Relaxed structures: Sc4CoPd2Zn

One point defect at a time was put into Sc4CoPd2Zn: Co vacancy; Pd vacancy. The perfect cell has 32 atoms. Its lattice was held, and the atoms relaxed.

A neutral Co vacancy in Sc4CoPd2Zn (R-3m), 32-atom cell, relaxed in r2SCAN:
{"group": "R-3m", "cell": {"a": 9.213, "c": 22.623}, "sites": [["Co", "9e", 0, 0.5, 0], ["Pd", "6c", 0, 0, 0.2483], ["Pd", "18h", 0.004, 0.502, 0.2484], ["Sc", "6c", 0, 0, 0.1194], ["Sc", "6c", 0, 0, 0.371], ["Sc", "18h", 0.0008, 0.5004, 0.8801], ["Sc", "18h", 0.0033, 0.5016, 0.3707], ["Zn", "3b", 0, 0, 0.5], ["Zn", "9d", 0, 0.5, 0.5]]}

A neutral Co vacancy in Sc4CoPd2Zn (R-3m), 32-atom cell, relaxed in PBEsol:
{"group": "R-3m", "cell": {"a": 9.141, "c": 22.397}, "sites": [["Co", "9e", 0, 0.5, 0], ["Pd", "6c", 0, 0, 0.2472], ["Pd", "18h", 0.0035, 0.5018, 0.2477], ["Sc", "6c", 0, 0, 0.1189], ["Sc", "6c", 0, 0, 0.3707], ["Sc", "18h", 0.0005, 0.5003, 0.8802], ["Sc", "18h", 0.0034, 0.5017, 0.3704], ["Zn", "3b", 0, 0, 0.5], ["Zn", "9d", 0, 0.5, 0.5]]}

A neutral Co vacancy in Sc4CoPd2Zn (R-3m), 32-atom cell, relaxed in r2SCAN+rVV10:
{"group": "R-3m", "cell": {"a": 9.176, "c": 22.555}, "sites": [["Co", "9e", 0, 0.5, 0], ["Pd", "6c", 0, 0, 0.2485], ["Pd", "18h", 0.0044, 0.5022, 0.2483], ["Sc", "6c", 0, 0, 0.1193], ["Sc", "6c", 0, 0, 0.371], ["Sc", "18h", 0.001, 0.5005, 0.8799], ["Sc", "18h", 0.0026, 0.5013, 0.3707], ["Zn", "3b", 0, 0, 0.5], ["Zn", "9d", 0, 0.5, 0.5]]}

A neutral Pd vacancy in Sc4CoPd2Zn (R-3m), 32-atom cell, relaxed in r2SCAN:
{"group": "R3m", "cell": {"a": 9.213, "c": 22.623}, "sites": [["Co", "3a", 0, 0, 0.9991], ["Co", "9b", 0.0031, 0.5016, 0.999], ["Pd", "3a", 0, 0, 0.2463], ["Pd", "9b", 0.1671, 0.3341, 0.5838], ["Pd", "9b", 0.1687, 0.3374, 0.0844], ["Sc", "3a", 0, 0, 0.1185], ["Sc", "3a", 0, 0, 0.371], ["Sc", "3a", 0, 0, 0.6358], ["Sc", "3a", 0, 0, 0.879], ["Sc", "9b", 0.001, 0.5005, 0.6296], ["Sc", "9b", 0.002, 0.501, 0.3714], ["Sc", "9b", 0.1698, 0.3396, 0.2138], ["Sc", "9b", 0.1731, 0.3462, 0.4508], ["Zn", "3a", 0, 0, 0.4977], ["Zn", "9b", 0.1691, 0.3382, 0.8344]]}

A neutral Pd vacancy in Sc4CoPd2Zn (R-3m), 32-atom cell, relaxed in PBEsol:
{"group": "R3m", "cell": {"a": 9.141, "c": 22.397}, "sites": [["Co", "3a", 0, 0, 0.9985], ["Co", "9b", 0.0033, 0.5016, 0.999], ["Pd", "3a", 0, 0, 0.2458], ["Pd", "9b", 0.1673, 0.3346, 0.583], ["Pd", "9b", 0.169, 0.3381, 0.0855], ["Sc", "3a", 0, 0, 0.1181], ["Sc", "3a", 0, 0, 0.3709], ["Sc", "3a", 0, 0, 0.636], ["Sc", "3a", 0, 0, 0.879], ["Sc", "9b", 0.0006, 0.5003, 0.6298], ["Sc", "9b", 0.0009, 0.5004, 0.3712], ["Sc", "9b", 0.1697, 0.3394, 0.2141], ["Sc", "9b", 0.1738, 0.3475, 0.4506], ["Zn", "3a", 0, 0, 0.4976], ["Zn", "9b", 0.1696, 0.3392, 0.8345]]}

A neutral Pd vacancy in Sc4CoPd2Zn (R-3m), 32-atom cell, relaxed in r2SCAN+rVV10:
{"group": "R3m", "cell": {"a": 9.176, "c": 22.555}, "sites": [["Co", "3a", 0, 0, 0.0009], ["Co", "9b", 0.1684, 0.3368, 0.3344], ["Pd", "3a", 0, 0, 0.7537], ["Pd", "9b", 0.0009, 0.5004, 0.7495], ["Pd", "9b", 0.004, 0.502, 0.249], ["Sc", "3a", 0, 0, 0.1214], ["Sc", "3a", 0, 0, 0.3642], ["Sc", "3a", 0, 0, 0.6289], ["Sc", "3a", 0, 0, 0.8815], ["Sc", "9b", 0.0064, 0.5032, 0.1197], ["Sc", "9b", 0.0135, 0.5068, 0.8824], ["Sc", "9b", 0.1673, 0.3346, 0.7038], ["Sc", "9b", 0.168, 0.336, 0.9617], ["Zn", "3a", 0, 0, 0.5025], ["Zn", "9b", 0.0053, 0.5026, 0.4989]]}
